Relaxed structures: Rb2PbSnIBr5

In Rb2PbSnIBr5, every Pb atom was replaced by Ge or Cd. Each began in the structure of Rb2PbSnIBr5, and the atoms and the lattice relaxed within its symmetry.

Rb2CdSnIBr5 (Pmmm), held on the lattice of Rb2PbSnIBr5, relaxed in PBEsol (GPAW):
{"group": "Pmmm", "cell": {"a": 5.784, "b": 6.04, "c": 11.585}, "sites": [["Br", "1b", 0.5, 0, 0], ["Br", "1e", 0, 0.5, 0], ["Br", "1g", 0, 0.5, 0.5], ["Br", "2t", 0.5, 0.5, 0.2609], ["Cd", "1h", 0.5, 0.5, 0.5], ["I", "1d", 0.5, 0, 0.5], ["Rb", "2q", 0, 0, 0.2646], ["Sn", "1f", 0.5, 0.5, 0]]}
